Relaxed structures: KHgC2N2I

In KHgC2N2I, one K atom in 6 was replaced by Rb, Sr or Ba. All runs used one cell of 42 atoms, in which the atoms and the lattice relaxed.

KHgC2N2I (Cmcm), relaxed in HSE06:
{"group": "Cmcm", "cell": {"a": 4.449, "b": 16.459, "c": 9.859}, "sites": [["C", "8f", 0, 0.1191, 0.0568], ["Hg", "4a", 0, 0, 0], ["I", "4c", 0, 0.4452, 0.25], ["K", "4c", 0, 0.2391, 0.75], ["N", "8f", 0, 0.1866, 0.0881]]}

KHgC2N2I (Cmcm), relaxed in HISS+SOC:
{"group": "Cmcm", "cell": {"a": 4.423, "b": 16.364, "c": 9.746}, "sites": [["C", "8f", 0, 0.1191, 0.0565], ["Hg", "4a", 0, 0, 0], ["I", "4c", 0, 0.4462, 0.25], ["K", "4c", 0, 0.2402, 0.75], ["N", "8f", 0, 0.1865, 0.0875]]}

Rb substituting for K in KHgC2N2I (Cmcm), 1 in 6, relaxed in r2SCAN:
{"group": "Amm2", "cell": {"a": 9.67, "b": 13.418, "c": 16.279}, "sites": [["C", "4c", 0.1939, 0, 0.7877], ["C", "4c", 0.3068, 0, 0.5463], ["C", "8f", 0.193, 0.1643, 0.2875], ["C", "8f", 0.3037, 0.1724, 0.046], ["Hg", "4c", 0.2503, 0, 0.667], ["Hg", "8f", 0.2488, 0.1675, 0.1668], ["I", "2a", 0, 0, 0.1105], ["I", "2b", 0.5, 0, 0.2163], ["I", "4d", 0, 0.1656, 0.6142], ["I", "4e", 0.5, 0.1677, 0.7199], ["K", "2a", 0, 0, 0.4299], ["K", "4d", 0, 0.1687, 0.9273], ["K", "4e", 0.5, 0.1636, 0.4036], ["N", "4c", 0.164, 0, 0.8566], ["N", "4c", 0.3367, 0, 0.4775], ["N", "8f", 0.1628, 0.1631, 0.3563], ["N", "8f", 0.3323, 0.1765, 0.9771], ["Rb", "2b", 0.5, 0, 0.9084]]}

Rb substituting for K in KHgC2N2I (Cmcm), 1 in 6, relaxed in PBEsol:
{"group": "Amm2", "cell": {"a": 9.544, "b": 13.109, "c": 16.378}, "sites": [["C", "4c", 0.1938, 0, 0.786], ["C", "4c", 0.3061, 0, 0.5474], ["C", "8f", 0.1936, 0.1648, 0.2863], ["C", "8f", 0.3036, 0.1715, 0.0476], ["Hg", "4c", 0.2496, 0, 0.6666], ["Hg", "8f", 0.2492, 0.1673, 0.167], ["I", "2a", 0, 0, 0.1121], ["I", "2b", 0.5, 0, 0.2167], ["I", "4d", 0, 0.1658, 0.6147], ["I", "4e", 0.5, 0.1675, 0.7186], ["K", "2a", 0, 0, 0.4306], ["K", "4d", 0, 0.1682, 0.9289], ["K", "4e", 0.5, 0.1642, 0.4029], ["N", "4c", 0.1631, 0, 0.8548], ["N", "4c", 0.3371, 0, 0.4786], ["N", "8f", 0.1625, 0.1639, 0.3551], ["N", "8f", 0.3333, 0.1753, 0.9786], ["Rb", "2b", 0.5, 0, 0.905]]}

Rb substituting for K in KHgC2N2I (Cmcm), 1 in 6, relaxed in r2SCAN+rVV10:
{"group": "Amm2", "cell": {"a": 9.531, "b": 13.262, "c": 16.035}, "sites": [["C", "4c", 0.1941, 0, 0.7902], ["C", "4c", 0.3072, 0, 0.5451], ["C", "8f", 0.1928, 0.1635, 0.289], ["C", "8f", 0.3035, 0.173, 0.0438], ["Hg", "4c", 0.2512, 0, 0.6677], ["Hg", "8f", 0.2485, 0.1674, 0.1665], ["I", "2a", 0, 0, 0.1103], ["I", "2b", 0.5, 0, 0.2145], ["I", "4d", 0, 0.1654, 0.6155], ["I", "4e", 0.5, 0.168, 0.7197], ["K", "2a", 0, 0, 0.4319], ["K", "4d", 0, 0.1693, 0.9278], ["K", "4e", 0.5, 0.1629, 0.4019], ["N", "4c", 0.1646, 0, 0.8603], ["N", "4c", 0.3361, 0, 0.4749], ["N", "8f", 0.1633, 0.1621, 0.3591], ["N", "8f", 0.3314, 0.1774, 0.9736], ["Rb", "2b", 0.5, 0, 0.9089]]}

Rb substituting for K in KHgC2N2I (Cmcm), 1 in 6, relaxed in HSE06:
{"group": "Amm2", "cell": {"a": 9.843, "b": 13.436, "c": 16.525}, "sites": [["C", "4c", 0.1931, 0, 0.7853], ["C", "4c", 0.3066, 0, 0.5479], ["C", "8f", 0.1928, 0.1649, 0.2857], ["C", "8f", 0.3044, 0.1719, 0.0483], ["Hg", "4c", 0.2491, 0, 0.6664], ["Hg", "8f", 0.2494, 0.1676, 0.1671], ["I", "2a", 0, 0, 0.1098], ["I", "2b", 0.5, 0, 0.2183], ["I", "4d", 0, 0.1656, 0.6128], ["I", "4e", 0.5, 0.1677, 0.7205], ["K", "2a", 0, 0, 0.4283], ["K", "4d", 0, 0.1682, 0.9271], ["K", "4e", 0.5, 0.1642, 0.4051], ["N", "4c", 0.1625, 0, 0.8526], ["N", "4c", 0.338, 0, 0.4807], ["N", "8f", 0.1615, 0.1639, 0.3529], ["N", "8f", 0.3343, 0.1757, 0.9809], ["Rb", "2b", 0.5, 0, 0.9071]]}

Rb substituting for K in KHgC2N2I (Cmcm), 1 in 6, relaxed in HISS+SOC:
{"group": "Amm2", "cell": {"a": 9.734, "b": 13.355, "c": 16.431}, "sites": [["C", "4c", 0.1932, 0, 0.7853], ["C", "4c", 0.3065, 0, 0.5481], ["C", "8f", 0.193, 0.165, 0.2856], ["C", "8f", 0.3043, 0.1716, 0.0483], ["Hg", "4c", 0.2492, 0, 0.6666], ["Hg", "8f", 0.2493, 0.1675, 0.167], ["I", "2a", 0, 0, 0.1108], ["I", "2b", 0.5, 0, 0.2171], ["I", "4d", 0, 0.1657, 0.6138], ["I", "4e", 0.5, 0.1675, 0.7196], ["K", "2a", 0, 0, 0.4273], ["K", "4d", 0, 0.1682, 0.9261], ["K", "4e", 0.5, 0.1643, 0.4062], ["N", "4c", 0.1628, 0, 0.8526], ["N", "4c", 0.3374, 0, 0.4809], ["N", "8f", 0.1621, 0.1641, 0.3528], ["N", "8f", 0.3338, 0.1751, 0.981], ["Rb", "2b", 0.5, 0, 0.9077]]}

Sr substituting for K in KHgC2N2I (Cmcm), 1 in 6, relaxed in r2SCAN:
{"group": "Amm2", "cell": {"a": 10.2, "b": 12.864, "c": 15.869}, "sites": [["C", "4c", 0.1867, 0, 0.7864], ["C", "4c", 0.3044, 0, 0.5418], ["C", "8f", 0.1948, 0.1701, 0.2888], ["C", "8f", 0.3142, 0.1495, 0.0447], ["Hg", "4c", 0.2367, 0, 0.6623], ["Hg", "8f", 0.2507, 0.1512, 0.1665], ["I", "2a", 0, 0, 0.1203], ["I", "2b", 0.5, 0, 0.2228], ["I", "4d", 0, 0.1683, 0.6113], ["I", "4e", 0.5, 0.1636, 0.7282], ["K", "2a", 0, 0, 0.4227], ["K", "4d", 0, 0.1659, 0.9293], ["K", "4e", 0.5, 0.1687, 0.4097], ["N", "4c", 0.1589, 0, 0.8571], ["N", "4c", 0.3428, 0, 0.4732], ["N", "8f", 0.1619, 0.1739, 0.3587], ["N", "8f", 0.3529, 0.134, 0.977], ["Sr", "2b", 0.5, 0, 0.8929]]}

Sr substituting for K in KHgC2N2I (Cmcm), 1 in 6, relaxed in PBEsol:
{"group": "Amm2", "cell": {"a": 10.019, "b": 12.635, "c": 15.91}, "sites": [["C", "4c", 0.1879, 0, 0.786], ["C", "4c", 0.3044, 0, 0.5433], ["C", "8f", 0.1951, 0.1708, 0.2874], ["C", "8f", 0.3141, 0.1496, 0.0455], ["Hg", "4c", 0.2374, 0, 0.663], ["Hg", "8f", 0.2507, 0.1535, 0.1661], ["I", "2a", 0, 0, 0.1218], ["I", "2b", 0.5, 0, 0.2205], ["I", "4d", 0, 0.1687, 0.6124], ["I", "4e", 0.5, 0.163, 0.7284], ["K", "2a", 0, 0, 0.4243], ["K", "4d", 0, 0.1657, 0.9312], ["K", "4e", 0.5, 0.1676, 0.4068], ["N", "4c", 0.1596, 0, 0.8571], ["N", "4c", 0.3432, 0, 0.4742], ["N", "8f", 0.1611, 0.1744, 0.3576], ["N", "8f", 0.3532, 0.134, 0.9773], ["Sr", "2b", 0.5, 0, 0.8927]]}

Sr substituting for K in KHgC2N2I (Cmcm), 1 in 6, relaxed in r2SCAN+rVV10:
{"group": "Amm2", "cell": {"a": 9.99, "b": 12.736, "c": 15.659}, "sites": [["C", "4c", 0.1885, 0, 0.7872], ["C", "4c", 0.304, 0, 0.5386], ["C", "8f", 0.196, 0.1726, 0.2916], ["C", "8f", 0.3134, 0.152, 0.0434], ["Hg", "4c", 0.2383, 0, 0.6613], ["Hg", "8f", 0.2508, 0.1546, 0.1673], ["I", "2a", 0, 0, 0.1229], ["I", "2b", 0.5, 0, 0.2221], ["I", "4d", 0, 0.169, 0.6124], ["I", "4e", 0.5, 0.1637, 0.7238], ["K", "2a", 0, 0, 0.4223], ["K", "4d", 0, 0.1639, 0.932], ["K", "4e", 0.5, 0.1703, 0.409], ["N", "4c", 0.1615, 0, 0.8592], ["N", "4c", 0.3406, 0, 0.4684], ["N", "8f", 0.1643, 0.1761, 0.3629], ["N", "8f", 0.3512, 0.1363, 0.9744], ["Sr", "2b", 0.5, 0, 0.891]]}

Sr substituting for K in KHgC2N2I (Cmcm), 1 in 6, relaxed in HSE06:
{"group": "Amm2", "cell": {"a": 10.49, "b": 12.891, "c": 16.06}, "sites": [["C", "4c", 0.1826, 0, 0.7848], ["C", "4c", 0.3041, 0, 0.5447], ["C", "8f", 0.1925, 0.1665, 0.2861], ["C", "8f", 0.3153, 0.146, 0.0463], ["Hg", "4c", 0.2306, 0, 0.662], ["Hg", "8f", 0.2508, 0.1449, 0.1663], ["I", "2a", 0, 0, 0.1177], ["I", "2b", 0.5, 0, 0.2234], ["I", "4d", 0, 0.1663, 0.6092], ["I", "4e", 0.5, 0.1633, 0.7348], ["K", "2a", 0, 0, 0.4225], ["K", "4d", 0, 0.1679, 0.9266], ["K", "4e", 0.5, 0.1664, 0.4099], ["N", "4c", 0.1547, 0, 0.8543], ["N", "4c", 0.3459, 0, 0.4784], ["N", "8f", 0.1579, 0.1719, 0.3542], ["N", "8f", 0.3556, 0.1327, 0.9801], ["Sr", "2b", 0.5, 0, 0.8951]]}

Ba substituting for K in KHgC2N2I (Cmcm), 1 in 6, relaxed in r2SCAN (doubtful):
{"group": "Amm2", "cell": {"a": 9.984, "b": 13.082, "c": 16.05}, "sites": [["Ba", "2b", 0.5, 0, 0.8966], ["C", "4c", 0.1905, 0, 0.7857], ["C", "4c", 0.3032, 0, 0.5423], ["C", "8f", 0.1938, 0.1689, 0.2893], ["C", "8f", 0.3098, 0.159, 0.0468], ["Hg", "4c", 0.2388, 0, 0.6624], ["Hg", "8f", 0.2483, 0.1587, 0.1676], ["I", "2a", 0, 0, 0.1153], ["I", "2b", 0.5, 0, 0.2193], ["I", "4d", 0, 0.1683, 0.6115], ["I", "4e", 0.5, 0.1649, 0.724], ["K", "2a", 0, 0, 0.4242], ["K", "4d", 0, 0.1665, 0.9285], ["K", "4e", 0.5, 0.1645, 0.4065], ["N", "4c", 0.1685, 0, 0.8567], ["N", "4c", 0.3399, 0, 0.4738], ["N", "8f", 0.1621, 0.1717, 0.3588], ["N", "8f", 0.3453, 0.1519, 0.978]]}

Ba substituting for K in KHgC2N2I (Cmcm), 1 in 6, relaxed in PBEsol:
{"group": "Amm2", "cell": {"a": 9.782, "b": 12.872, "c": 16.094}, "sites": [["Ba", "2b", 0.5, 0, 0.8948], ["C", "4c", 0.1922, 0, 0.7854], ["C", "4c", 0.3031, 0, 0.5438], ["C", "8f", 0.1941, 0.1692, 0.288], ["C", "8f", 0.3095, 0.158, 0.0474], ["Hg", "4c", 0.2393, 0, 0.6631], ["Hg", "8f", 0.2484, 0.1604, 0.1672], ["I", "2a", 0, 0, 0.1161], ["I", "2b", 0.5, 0, 0.2182], ["I", "4d", 0, 0.1685, 0.6127], ["I", "4e", 0.5, 0.1648, 0.7237], ["K", "2a", 0, 0, 0.4259], ["K", "4d", 0, 0.1665, 0.9302], ["K", "4e", 0.5, 0.1635, 0.4043], ["N", "4c", 0.1696, 0, 0.8567], ["N", "4c", 0.3399, 0, 0.4749], ["N", "8f", 0.1622, 0.1721, 0.3578], ["N", "8f", 0.3461, 0.1502, 0.9785]]}

Ba substituting for K in KHgC2N2I (Cmcm), 1 in 6, relaxed in r2SCAN+rVV10:
{"group": "Amm2", "cell": {"a": 9.753, "b": 13.004, "c": 15.833}, "sites": [["Ba", "2b", 0.5, 0, 0.8974], ["C", "4c", 0.1917, 0, 0.7875], ["C", "4c", 0.3033, 0, 0.5402], ["C", "8f", 0.1939, 0.1695, 0.2916], ["C", "8f", 0.3083, 0.1622, 0.045], ["Hg", "4c", 0.2404, 0, 0.6625], ["Hg", "8f", 0.2476, 0.162, 0.1679], ["I", "2a", 0, 0, 0.1153], ["I", "2b", 0.5, 0, 0.2168], ["I", "4d", 0, 0.1683, 0.6124], ["I", "4e", 0.5, 0.1648, 0.7217], ["K", "2a", 0, 0, 0.4252], ["K", "4d", 0, 0.1656, 0.9297], ["K", "4e", 0.5, 0.1645, 0.4047], ["N", "4c", 0.1712, 0, 0.8598], ["N", "4c", 0.3378, 0, 0.4702], ["N", "8f", 0.1641, 0.1718, 0.3625], ["N", "8f", 0.3433, 0.1563, 0.975]]}

Ba substituting for K in KHgC2N2I (Cmcm), 1 in 6, relaxed in HSE06:
{"group": "Amm2", "cell": {"a": 10.396, "b": 12.981, "c": 16.206}, "sites": [["Ba", "2b", 0.5, 0, 0.8944], ["C", "4c", 0.186, 0, 0.7837], ["C", "4c", 0.3034, 0, 0.5445], ["C", "8f", 0.1915, 0.1644, 0.2869], ["C", "8f", 0.3116, 0.1534, 0.0483], ["Hg", "4c", 0.2306, 0, 0.6611], ["Hg", "8f", 0.2497, 0.1466, 0.1678], ["I", "2a", 0, 0, 0.1149], ["I", "2b", 0.5, 0, 0.2207], ["I", "4d", 0, 0.1654, 0.6101], ["I", "4e", 0.5, 0.1674, 0.7288], ["K", "2a", 0, 0, 0.4245], ["K", "4d", 0, 0.1691, 0.9263], ["K", "4e", 0.5, 0.164, 0.4085], ["N", "4c", 0.1611, 0, 0.8531], ["N", "4c", 0.3446, 0, 0.4784], ["N", "8f", 0.1574, 0.1694, 0.3546], ["N", "8f", 0.3497, 0.1473, 0.9815]]}
